Relaxed structures from a DFT study of Zr on Si's site in SiC (F-43m)

They can include metastable forms and reference structures, such as a clean host or a free molecule. Learned potentials proposed many of the starting structures, and made any amorphous part.

A periodic cell (C36Si35Zr), relaxed in r2SCAN:
72
Lattice="0 -4.3567 8.7134 8.7134 0 4.3567 -4.3567 8.7134 0" pbc="T T T"
C -1.085 3.267 1.088
C 1.222 1.214 1.217
Si 2.217 0.007 2.212
Si 0.014 2.214 2.207
Si -2.177 4.356 2.182
Si 2.182 4.362 2.183
Si 0.002 6.532 2.179
C 1.094 -1.089 3.268
C -1.084 1.097 3.254
C 3.298 1.094 3.297
C 1.096 3.294 3.29
C -1.088 5.445 3.268
C 3.261 5.453 3.273
C 1.089 7.623 3.272
Si 0.005 0.015 4.34
Si -2.174 2.177 4.35
Si 6.503 2.216 4.349
Si 4.371 0.002 4.372
Si 2.187 2.187 4.362
Si 0.002 4.357 4.359
Si 4.345 4.374 4.361
Si -2.174 6.534 4.358
Si 2.147 6.507 4.37
C 3.27 -1.091 5.447
C 1.097 1.089 5.44
C -1.073 3.255 5.418
C -3.27 5.442 5.444
C 5.455 1.092 5.454
C 3.27 3.274 5.452
C 1.065 5.428 5.458
C 5.447 5.445 5.452
C 3.151 7.5 5.571
Si 4.35 -2.182 6.538
Si -0.006 -2.144 6.496
Si 2.183 0.002 6.531
Si 0.005 2.171 6.528
Si 4.356 2.183 6.538
Si -2.155 4.344 6.501
Si 2.174 4.353 6.543
Si 6.511 -0.006 6.566
Si 4.353 6.504 6.572
C -3.147 3.141 7.507
C 1.098 -1.098 7.619
C 5.416 -1.096 7.636
C -1.062 1.061 7.62
C 3.265 1.091 7.623
C 1.083 3.261 7.624
C 5.447 3.265 7.627
C -1.103 5.44 7.616
C 3.264 5.418 7.654
Zr -0.002 -4.347 8.711
Si 6.525 -2.179 8.71
Si 2.214 -2.15 8.719
Si 0.014 -0.013 8.711
Si 4.354 0.002 8.711
Si -2.146 2.143 8.709
Si 2.175 2.176 8.714
Si 4.355 4.342 8.726
Si -0.017 4.353 8.699
C 5.411 -3.267 9.777
C 3.285 -1.061 9.806
C 7.622 -1.063 9.767
C 1.09 1.085 9.804
C 5.451 1.075 9.774
C -1.09 3.263 9.803
C 3.265 3.257 9.812
Si 4.355 -2.167 10.893
Si 6.536 0.005 10.882
Si 4.363 2.144 10.867
Si 2.141 4.362 10.859
C 7.494 -3.137 11.848
C 5.422 -1.055 11.98

A periodic cell (C72Si71Zr), relaxed in r2SCAN:
144
Lattice="-8.7134 -6.535 6.535 -8.7134 -6.535 -6.535 8.7134 -6.535 6.535" pbc="T T T"
Si -6.501 -6.52 -4.321
C -7.626 -7.622 -3.268
C -5.418 -5.438 -3.238
Si -13.072 -10.891 -2.178
Si -8.716 -10.905 -2.162
Si -10.895 -8.719 -2.168
Si -6.537 -8.712 -2.176
Si -8.714 -6.535 -2.176
Si -4.345 -6.531 -2.166
C -11.985 -9.805 -1.085
C -7.623 -9.806 -1.087
C -3.295 -9.771 -1.097
C -9.799 -7.627 -1.087
C -5.454 -7.614 -1.09
C -3.261 -5.445 -1.081
Si -10.895 -10.894 0.002
Si -6.532 -10.893 -0.001
Si -2.213 -10.855 -0.015
Si -8.714 -8.719 0.001
Si -4.368 -8.699 -0.004
Si 0 -8.71 -0.001
Si -6.544 -6.535 -0.001
Si -2.171 -6.534 -0.002
Si -4.369 -4.369 0.002
Si 0 -4.359 -0.001
Si -2.214 -2.214 0.012
Zr 0 -0.002 0
C -11.984 -11.981 1.09
C -7.622 -11.989 1.081
C -3.264 -11.981 1.087
C -9.804 -9.808 1.089
C -5.442 -9.803 1.084
C -1.089 -9.8 1.087
C -7.627 -7.627 1.088
C -3.26 -7.622 1.079
C 1.084 -7.621 1.092
C -5.455 -5.454 1.088
C -1.088 -5.445 1.092
C -3.297 -3.297 1.095
C 1.086 -3.267 1.089
C 1.217 -11.85 1.218
C -1.22 -1.219 1.219
Si -10.893 -13.069 2.176
Si -6.532 -13.071 2.176
Si -2.215 -13.083 2.215
Si -13.063 -10.885 2.183
Si -8.712 -10.907 2.164
Si -4.355 -10.892 2.177
Si 0.012 -10.854 2.214
Si -10.891 -8.713 2.176
Si -6.533 -8.72 2.17
Si -2.179 -8.71 2.177
Si 2.181 -8.703 2.184
Si -8.714 -6.535 2.175
Si -4.346 -6.537 2.164
Si -0.002 -6.534 2.183
Si -2.183 -4.364 2.185
Si 2.176 -4.358 2.179
Si -0.014 -2.213 2.215
C -7.621 -9.833 3.238
C -5.418 -7.63 3.237
C -11.985 -14.155 3.264
C -7.623 -14.158 3.262
C -3.295 -14.166 3.298
C -9.803 -11.983 3.264
C -5.441 -11.985 3.265
C -1.087 -11.981 3.268
C -11.976 -9.799 3.271
C -3.262 -9.805 3.263
C 1.091 -9.771 3.296
C -9.802 -7.623 3.267
C -1.092 -7.621 3.271
C 3.269 -7.619 3.27
C -3.273 -5.45 3.27
C 1.088 -5.446 3.272
C -1.093 -3.297 3.298
C 3.261 -3.263 3.264
Si -10.895 -15.239 4.349
Si -8.701 -8.75 4.319
Si -4.351 -8.72 4.35
Si -6.501 -6.548 4.319
Si -6.536 -15.246 4.356
Si -8.712 -13.07 4.351
Si -4.368 -13.073 4.371
Si -10.89 -10.894 4.356
Si -6.532 -10.901 4.35
Si -2.178 -10.892 4.359
Si 2.181 -10.884 4.364
Si 0 -8.697 4.37
Si 4.358 -8.711 4.356
Si -2.183 -6.535 4.359
Si 2.18 -6.532 4.359
Si 4.349 -4.35 4.35
C -7.496 -7.755 5.315
C -7.627 -16.336 5.445
C -9.8 -14.157 5.442
C -7.627 -11.983 5.443
C -3.26 -11.989 5.447
C 1.086 -11.976 5.446
C -9.801 -9.803 5.447
C -5.418 -9.833 5.439
C -1.091 -9.797 5.446
C 3.271 -9.798 5.449
C -3.273 -7.625 5.444
C 5.448 -7.622 5.446
C -5.449 -5.447 5.447
C 3.271 -5.445 5.445
C -5.454 -14.159 5.454
C 1.09 -7.616 5.452
C -1.093 -5.453 5.454
Si -6.501 -17.389 6.547
Si -4.345 -15.235 6.538
Si -6.542 -13.071 6.535
Si -2.171 -13.07 6.535
Si -4.347 -10.906 6.533
Si -0.001 -10.886 6.533
Si -6.502 -8.75 6.521
Si -2.182 -8.711 6.533
Si 2.18 -8.71 6.535
Si -4.358 -6.534 6.535
Si -0.001 -6.535 6.535
Si 4.358 -6.534 6.535
C -5.419 -16.307 7.631
C -3.261 -14.15 7.624
C -5.455 -11.981 7.617
C -1.086 -11.977 7.622
C -3.273 -9.799 7.619
C 1.089 -9.798 7.62
C -5.451 -7.622 7.622
C -1.092 -7.617 7.615
C 3.271 -7.624 7.624
Si -4.369 -13.067 8.7
Si -2.183 -10.885 8.703
Si 2.176 -10.891 8.71
Si -4.36 -8.712 8.712
Si -0.002 -8.699 8.698
Si 4.349 -8.718 8.719
C -3.296 -11.974 9.772
C 1.086 -11.981 9.801
C -1.093 -9.773 9.771
C 3.262 -9.806 9.805
Si -2.213 -13.055 10.855
Si -0.014 -10.856 10.855
C -1.218 -11.852 11.851

A periodic cell (C36Si35Zr), relaxed in HSE06:
72
Lattice="0 -4.3567 8.7134 8.7134 0 4.3567 -4.3567 8.7134 0" pbc="T T T"
C -1.083 3.266 1.089
C 1.221 1.213 1.216
Si 2.22 0.015 2.214
Si 0.021 2.217 2.21
Si -2.177 4.357 2.18
Si 2.184 4.368 2.185
Si 0.001 6.533 2.179
C -1.082 1.095 3.25
C 1.094 -1.088 3.262
C 3.301 1.097 3.298
C 1.103 3.296 3.292
C -1.089 5.446 3.268
C 3.263 5.459 3.277
C 1.092 7.624 3.271
Si 0.005 0.013 4.339
Si -2.173 2.175 4.345
Si 6.502 2.221 4.344
Si 4.372 0.003 4.371
Si 2.19 2.186 4.366
Si 0 4.353 4.357
Si 4.346 4.374 4.363
Si -2.177 6.536 4.356
Si 2.141 6.506 4.377
C 3.27 -1.092 5.445
C 1.097 1.087 5.438
C -1.07 3.251 5.417
C -3.268 5.441 5.446
C 5.457 1.094 5.452
C 3.27 3.277 5.455
C 1.061 5.422 5.459
C 5.447 5.45 5.451
C 3.15 7.502 5.572
Si -0.012 -2.144 6.494
Si 2.182 -0.001 6.53
Si 0.006 2.167 6.528
Si 4.358 2.184 6.538
Si -2.152 4.337 6.499
Si 2.17 4.35 6.547
Si -0.01 6.529 6.538
Si 6.505 -0.011 6.568
Si 4.346 6.501 6.575
C -3.147 3.14 7.507
C 1.098 -1.102 7.619
C 5.413 -1.099 7.637
C -1.059 1.056 7.619
C 3.264 1.091 7.619
C 1.079 3.259 7.627
C 5.447 3.269 7.627
C -1.107 5.438 7.617
C 3.262 5.415 7.656
Zr -0.002 -4.348 8.713
Si 6.523 -2.18 8.711
Si 2.216 -2.147 8.726
Si 0.016 -0.015 8.711
Si 4.355 0.004 8.709
Si -2.143 2.139 8.702
Si 2.175 2.174 8.713
Si 4.354 4.342 8.729
Si -0.018 4.353 8.701
C 5.408 -3.265 9.777
C 3.287 -1.055 9.807
C 7.623 -1.063 9.764
C 1.089 1.086 9.804
C 5.454 1.074 9.771
C -1.093 3.262 9.802
C 3.261 3.258 9.814
Si 4.356 -2.163 10.893
Si 6.538 0.003 10.879
Si 4.368 2.143 10.861
Si 2.139 4.371 10.858
C 7.496 -3.139 11.853
C 5.421 -1.05 11.979

A periodic cell (C36Si35Zr), relaxed in DD-RSH-CAM:
72
Lattice="0 -4.3567 8.7134 8.7134 0 4.3567 -4.3567 8.7134 0" pbc="T T T"
C -1.083 3.266 1.089
C 1.22 1.212 1.216
Si 2.22 0.015 2.214
Si 0.021 2.218 2.21
Si -2.177 4.357 2.18
Si 2.184 4.367 2.185
Si 0.001 6.533 2.179
C -1.082 1.095 3.249
C 1.094 -1.087 3.262
C 3.301 1.097 3.298
C 1.103 3.296 3.293
C -1.089 5.446 3.268
C 3.263 5.459 3.277
C 1.092 7.625 3.272
Si 0.005 0.013 4.339
Si -2.173 2.175 4.345
Si 6.502 2.221 4.344
Si 4.372 0.003 4.371
Si 2.19 2.186 4.366
Si 0 4.353 4.357
Si 4.346 4.375 4.363
Si -2.177 6.536 4.356
Si 2.141 6.506 4.377
C 3.27 -1.092 5.445
C 1.097 1.087 5.438
C -1.07 3.251 5.416
C -3.268 5.441 5.446
C 5.457 1.093 5.452
C 3.27 3.276 5.455
C 1.061 5.422 5.459
C 5.446 5.45 5.451
C 3.151 7.502 5.571
Si -0.012 -2.144 6.494
Si 2.182 -0.001 6.53
Si 0.006 2.167 6.528
Si 4.359 2.183 6.538
Si -2.152 4.337 6.498
Si 2.171 4.351 6.547
Si -0.01 6.529 6.538
Si 6.505 -0.011 6.568
Si 4.345 6.501 6.575
C -3.148 3.141 7.507
C 1.098 -1.103 7.619
C 5.413 -1.099 7.637
C -1.059 1.056 7.619
C 3.264 1.091 7.619
C 1.08 3.259 7.626
C 5.447 3.269 7.626
C -1.107 5.438 7.617
C 3.262 5.415 7.656
Zr -0.002 -4.348 8.713
Si 6.524 -2.18 8.711
Si 2.217 -2.147 8.726
Si 0.017 -0.015 8.71
Si 4.356 0.004 8.709
Si -2.143 2.14 8.702
Si 2.175 2.174 8.713
Si 4.354 4.342 8.729
Si -0.018 4.354 8.701
C 5.408 -3.265 9.776
C 3.288 -1.055 9.807
C 7.623 -1.063 9.764
C 1.089 1.086 9.804
C 5.453 1.074 9.771
C -1.094 3.263 9.802
C 3.261 3.258 9.814
Si 4.356 -2.163 10.893
Si 6.538 0.003 10.879
Si 4.368 2.143 10.861
Si 2.139 4.371 10.858
C 7.497 -3.14 11.854
C 5.421 -1.051 11.979
